Computed properties of GeTa2C2Sn (I-4m2)

GeTa2C2Sn was built from GeSi2C2Sn (I-4m2; itself made from SiC by substitution) by replacing Si by Ta.

How was it computed?
Our DFT code relaxed the cell in PBEsol, with our DFT code's soft PAW datasets, plane waves to 420 eV, Gaussian smearing of 0.1 eV. A copy was also relaxed with the hybrid HSE06 (our DFT code) and the machine-learned potential PET-OMat-S.

Computing times, on virtual CPUs of a shared AMD EPYC server
Method | k-points | One run
PBEsol (our DFT code) | 10×10×10 | 43 s on 1 CPU
HISS (our DFT code) | 8×8×8 | 70 s on 6 CPUs
HSE06 (our DFT code) | 8×8×8 | 62 s on 6 CPUs
PET-OMat-S | n/a | under 1 s on 1 CPU
One run is the wall time to compute the 6-atom cell from scratch, at fixed geometry with those k-points, plus any analysis of its bands, orbitals and charges, which differs between methods.

The cell's proportions changed by 32% as it relaxed. A machine-learned potential finds that this structure, once disturbed, distorts and gains at least 201 meV per atom. The formation energy's elemental references include diamond-cubic C. HSE06 tends to make a metal's bands too wide and its moments too large, so a GGA is often nearer to measurement. The density of states is a broadened average over interpolated bands, and can be 20% or more from the value at the Fermi level itself.

Where are the atoms?
The crystal is tetragonal (I-4m2). Its primitive cell in POSCAR format:
GeTa2C2Sn
1.0
0 -3.2918 0
-3.2918 0 0
1.6459 -1.6459 -9.5173
C Ta Ge Sn
2 2 1 1
Direct
0.8236 0.1764 0.3527
0.1764 0.8236 0.6473
0.114 0.386 0.7721
0.386 0.114 0.2279
0.5 0.5 0
0.75 0.75 0.5

What does the calculation predict?
Method | Formation energy (eV/atom) | Volume per atom (Å³) | Density of states at E_F (states/eV per atom) | Highest phonon at Γ (cm⁻¹)
PBEsol | 0.707 | 17.19 | 0.83 | 658
HSE06 | 0.719 | 17.34 | 0.57 | 700
PET-OMat-S | 0.627 | 17.58 | n/a | 625

It has no band gap in PBEsol, and the states at the Fermi level are mainly Ta d. It has none in HISS or HSE06 either. r2SCAN in our DFT code has no result, as it relaxes the crystal to another structure. OFR2 in the program VASP has no result, as it relaxes the crystal to another structure.

What is known of its stability?
At 0 K, PBEsol finds it unstable, with imaginary vibration at the zone centre (down to 65i cm⁻¹). In PBEsol it is unstable against its elements.